Trigonal Mg4AuAg2 from first principles

Mg4AuAg2 was derived from Mg4PdAg2 (R-3m) by replacing Pd by Au.

How was it computed?
r2SCAN: meta-GGA DFT (our DFT code), gave the structure
PBEsol: plane-wave DFT (our DFT code), relaxed for itself

Computing times, on virtual CPUs of a shared AMD EPYC server
Method | k-points | One run
r2SCAN (our DFT code) | 10×10×10 | 98 s on 1 CPU
PBEsol (our DFT code) | 10×10×10 | 58 s on 1 CPU
r2SCAN+SOC (our DFT code) | 10×10×10 | 1.8 min on 2 CPUs
TASK (VASP) | 10×10×10 | not given
HSEsol+SOC (our DFT code) | 8×8×8 | 3.2 min on 16 CPUs
HSE06 (our DFT code) | 8×8×8 | 61 s on 8 CPUs
One run is the wall time to compute the 7-atom cell from scratch, at fixed geometry with those k-points, plus any analysis of its bands, orbitals and charges, which differs between methods.

The resistivity is only the part that phonons cause in a perfect, ordered crystal, by the Boltzmann equation with harmonic phonons and no thermal expansion. In tests, half of 74 compounds measured 1.1 to 2 times r2SCAN's value, or 1.2 to 2.1 times PBEsol's, in part from their defects. A quarter measured more, carbides often several times as much, and a few about a third less than was computed. Spin-orbit coupling is left out, and can matter with Au: in tests with Ta, W, Re, Ir and Pt, leaving it out put the resistivity 4 to 36% low. The mean over directions is the inverse of the mean conductivity, and is near a polycrystal's value.

Where are the atoms?
The crystal is trigonal (R-3m). Its primitive cell in extended XYZ format, in Å:
7
Lattice="-2.3121 4.0047 0 2.3121 4.0047 0 -2.3121 -1.3349 -7.4034" pbc="T T T"
Mg 0 2.67 -4.576
Mg -2.312 4.005 -2.827
Mg -2.312 1.335 -6.418
Mg 0 5.34 -0.986
Au 0 0 0
Ag 0 2.67 -1.798
Ag -2.312 4.005 -5.605

What does the calculation predict?
Formation energy (eV/atom): r2SCAN gives −0.267, PBEsol gives −0.284
Volume per atom (Å³): r2SCAN gives 19.59, PBEsol gives 19.27
Resistivity from phonons at 300 K (mean over directions), in μΩ cm: r2SCAN gives 6.55, PBEsol gives 6.21
Bulk modulus (GPa): PBEsol gives 62

It has no band gap in r2SCAN. It has none in HSEsol+SOC or HSE06 either. The force field EAM has no result, as it relaxes the crystal to another structure.

What is known of its stability?
At 0 K, r2SCAN finds no imaginary vibration in a supercell of 448 atoms.